Relaxed structures: La5Sn3Br

One point defect at a time was put into La5Sn3Br: Sn-on-Br antisite; La vacancy (7-fold site). The perfect cell has 36 atoms. Its lattice was held, and the atoms relaxed.

La5Sn3Br (P63/mcm), relaxed in r2SCAN:
{"group": "P6_3/mcm", "cell": {"a": 9.72, "c": 7.022}, "sites": [["Br", "2b", 0, 0, 0], ["La", "4d", "1/3", "2/3", 0], ["La", "6g", 0, 0.2678, 0.25], ["Sn", "6g", 0, 0.3854, 0.75]]}

La5Sn3Br (P63/mcm), relaxed in PBEsol:
{"group": "P6_3/mcm", "cell": {"a": 9.598, "c": 6.825}, "sites": [["Br", "2b", 0, 0, 0], ["La", "4d", "1/3", "2/3", 0], ["La", "6g", 0, 0.2671, 0.25], ["Sn", "6g", 0, 0.3856, 0.75]]}

La5Sn3Br (P63/mcm), relaxed in r2SCAN+rVV10:
{"group": "P6_3/mcm", "cell": {"a": 9.682, "c": 6.963}, "sites": [["Br", "2b", 0, 0, 0], ["La", "4d", "1/3", "2/3", 0], ["La", "6g", 0, 0.2679, 0.25], ["Sn", "6g", 0, 0.3853, 0.75]]}

A neutral Sn-on-Br antisite in La5Sn3Br (P63/mcm), 36-atom cell, relaxed in r2SCAN:
{"group": "P-31m", "cell": {"a": 9.72, "c": 14.044}, "sites": [["Br", "1b", 0, 0, 0.5], ["Br", "2e", 0, 0, 0.2562], ["La", "2c", "1/3", "2/3", 0], ["La", "2d", "1/3", "2/3", 0.5], ["La", "4h", "1/3", "2/3", 0.2506], ["La", "6k", 0, 0.2615, 0.1266], ["La", "6k", 0, 0.2671, 0.6241], ["Sn", "1a", 0, 0, 0], ["Sn", "6k", 0, 0.386, 0.3766], ["Sn", "6k", 0, 0.3888, 0.8733]]}

A neutral Sn-on-Br antisite in La5Sn3Br (P63/mcm), 36-atom cell, relaxed in PBEsol:
{"group": "P-31m", "cell": {"a": 9.598, "c": 13.651}, "sites": [["Br", "1b", 0, 0, 0.5], ["Br", "2e", 0, 0, 0.2536], ["La", "2c", "1/3", "2/3", 0], ["La", "2d", "1/3", "2/3", 0.5], ["La", "4h", "1/3", "2/3", 0.2502], ["La", "6k", 0, 0.2652, 0.1279], ["La", "6k", 0, 0.2656, 0.625], ["Sn", "1a", 0, 0, 0], ["Sn", "6k", 0, 0.3856, 0.8746], ["Sn", "6k", 0, 0.3866, 0.3762]]}

A neutral Sn-on-Br antisite in La5Sn3Br (P63/mcm), 36-atom cell, relaxed in r2SCAN+rVV10:
{"group": "P-31m", "cell": {"a": 9.682, "c": 13.925}, "sites": [["Br", "1b", 0, 0, 0.5], ["Br", "2e", 0, 0, 0.2559], ["La", "2c", "1/3", "2/3", 0], ["La", "2d", "1/3", "2/3", 0.5], ["La", "4h", "1/3", "2/3", 0.2504], ["La", "6k", 0, 0.2624, 0.1269], ["La", "6k", 0, 0.2672, 0.6242], ["Sn", "1a", 0, 0, 0], ["Sn", "6k", 0, 0.3859, 0.3764], ["Sn", "6k", 0, 0.3881, 0.8736]]}

A neutral La vacancy (7-fold site) in La5Sn3Br (P63/mcm), 36-atom cell, relaxed in r2SCAN:
{"group": "Amm2", "cell": {"a": 14.044, "b": 16.835, "c": 9.72}, "sites": [["Br", "4c", 0.1239, 0, 0.0082], ["Br", "4c", 0.374, 0, 0.0019], ["La", "2b", 0.5, 0, 0.2674], ["La", "4c", 0.2472, 0, 0.7371], ["La", "4d", 0, 0.1319, 0.8729], ["La", "4e", 0.5, 0.1325, 0.8669], ["La", "8f", 0.1202, 0.1543, 0.489], ["La", "8f", 0.2457, 0.1337, 0.1331], ["La", "8f", 0.3765, 0.1698, 0.5013], ["Sn", "2a", 0, 0, 0.6234], ["Sn", "2b", 0.5, 0, 0.6135], ["Sn", "4c", 0.2642, 0, 0.3893], ["Sn", "4d", 0, 0.2038, 0.1856], ["Sn", "4e", 0.5, 0.1932, 0.1938], ["Sn", "8f", 0.2474, 0.1935, 0.8059]]}

A neutral La vacancy (7-fold site) in La5Sn3Br (P63/mcm), 36-atom cell, relaxed in PBEsol:
{"group": "Amm2", "cell": {"a": 13.651, "b": 16.625, "c": 9.598}, "sites": [["Br", "4c", 0.1238, 0, 0.0099], ["Br", "4c", 0.3738, 0, 0.0007], ["La", "2b", 0.5, 0, 0.2644], ["La", "4c", 0.2462, 0, 0.7373], ["La", "4d", 0, 0.131, 0.8743], ["La", "4e", 0.5, 0.1319, 0.8666], ["La", "8f", 0.1177, 0.1543, 0.4878], ["La", "8f", 0.2468, 0.1335, 0.1333], ["La", "8f", 0.3767, 0.1706, 0.5018], ["Sn", "2a", 0, 0, 0.626], ["Sn", "2b", 0.5, 0, 0.6104], ["Sn", "4c", 0.2646, 0, 0.3901], ["Sn", "4d", 0, 0.204, 0.1865], ["Sn", "4e", 0.5, 0.1929, 0.194], ["Sn", "8f", 0.2456, 0.1936, 0.8055]]}

A neutral La vacancy (7-fold site) in La5Sn3Br (P63/mcm), 36-atom cell, relaxed in r2SCAN+rVV10:
{"group": "Amm2", "cell": {"a": 13.925, "b": 16.769, "c": 9.682}, "sites": [["Br", "4c", 0.1261, 0, 0.0018], ["Br", "4c", 0.3764, 0, 0.009], ["La", "2a", 0, 0, 0.2672], ["La", "4c", 0.2529, 0, 0.7373], ["La", "4d", 0, 0.1325, 0.8667], ["La", "4e", 0.5, 0.1319, 0.8727], ["La", "8f", 0.1235, 0.17, 0.5014], ["La", "8f", 0.2543, 0.1338, 0.1333], ["La", "8f", 0.3804, 0.1542, 0.4884], ["Sn", "2a", 0, 0, 0.6132], ["Sn", "2b", 0.5, 0, 0.6239], ["Sn", "4c", 0.2359, 0, 0.3894], ["Sn", "4d", 0, 0.193, 0.1938], ["Sn", "4e", 0.5, 0.2034, 0.1855], ["Sn", "8f", 0.2529, 0.1934, 0.8059]]}
